Mn2IrGe (P4/mmm)

This crystal was modelled from Mn2PtGe (P4/mmm) by replacing Pt by Ir.

Our DFT code relaxed the cell in r2SCAN, with our DFT code's soft PAW datasets, plane waves to 500 eV, Gaussian smearing of 0.1 eV. A copy was also relaxed with the hybrid HSE06 (our DFT code), PBEsol (our DFT code) and the machine-learned potential PET-OMat-S.

Computing times, on virtual CPUs of a shared AMD EPYC server
Method | k-points | One run
r2SCAN (our DFT code) | 9×9×9 | 52 s on 1 CPU
PBEsol (our DFT code) | 9×9×9 | 34 s on 1 CPU
r2SCAN+SOC (VASP) | 9×9×9 | not given
r2SCAN+rVV10 (our DFT code) | 9×9×9 | 36 s on 1 CPU
MS-B86bl (VASP) | 9×9×9 | not given
HSE06 (our DFT code) | 7×7×7 | 65 s on 4 CPUs
HSE03 (our DFT code) | 7×7×7 | 65 s on 4 CPUs
PET-OMat-S | n/a | under 1 s on 1 CPU
PBEsol+DMFT (w2dynamics) | 16×16×16 | not given
One run is the wall time to compute the 4-atom cell from scratch, at fixed geometry with those k-points, plus any analysis of its bands, orbitals and charges, which differs between methods. DMFT's k-points and times are for primitive cells, which can have fewer atoms, and one run covers its bands and all the iterations of its loop.

r2SCAN tends to overstate a metal's moments. The formation energy's elemental references include antiferromagnetic fcc Mn. HSE06 tends to make a metal's bands too wide and its moments too large, so a GGA is often nearer to measurement. The density of states is a broadened average over interpolated bands, and can be 20% or more from the value at the Fermi level itself. Bulk Mn2IrGe was computed with parallel spins. At its relaxed geometry under PBEsol, the lower of two antiparallel starts ends within 15 meV per magnetic atom, so the true order is left open. That test may not hold for r2SCAN, which finds much larger moments.

The crystal is tetragonal (P4/mmm). Its primitive cell in POSCAR format:
Mn2IrGe
1.0
3.8223 0 0
0 0 -3.8223
0 3.8514 0
Mn Ge Ir
2 1 1
Direct
0 0.5 0.5
0.5 0 0.5
0.5 0.5 0
0 0 0

Property | r2SCAN | HSE06 | PBEsol | PET-OMat-S
Formation energy (eV/atom) | −0.299 | −0.265 | −0.157 | −0.192
Spin moment per atom (μB) | 1.82 | 1.95 | 1.28 | n/a
Volume per atom (Å³) | 14.07 | 14.54 | 12.86 | 13.40
Bulk modulus (GPa) | n/a | 137 | 226 | 141
Density of states at E_F (states/eV per atom) | 0.41 | 0.35 | 0.58 | n/a
Shear modulus (GPa) | n/a | 67 | 102 | 71
Debye temperature from elasticity (K) | n/a | 340 | 413 | 345

It has no band gap in r2SCAN, and the states at the Fermi level are mainly Mn d and Ir d. It has none in HSE06 or HSE03 either. Dynamical mean-field theory (PBEsol+DMFT in w2dynamics; U = 6 eV and J = 0.76 eV on Mn d) describes the paramagnet at 600 K. Such results depend on U and J. The paramagnet is a bad metal, in which d electrons of Mn scatter too strongly to form quasiparticles, so it has no mass enhancement. It has unscreened d moments of up to 3.2 μB.

At 0 K, r2SCAN finds no imaginary vibration at the zone centre.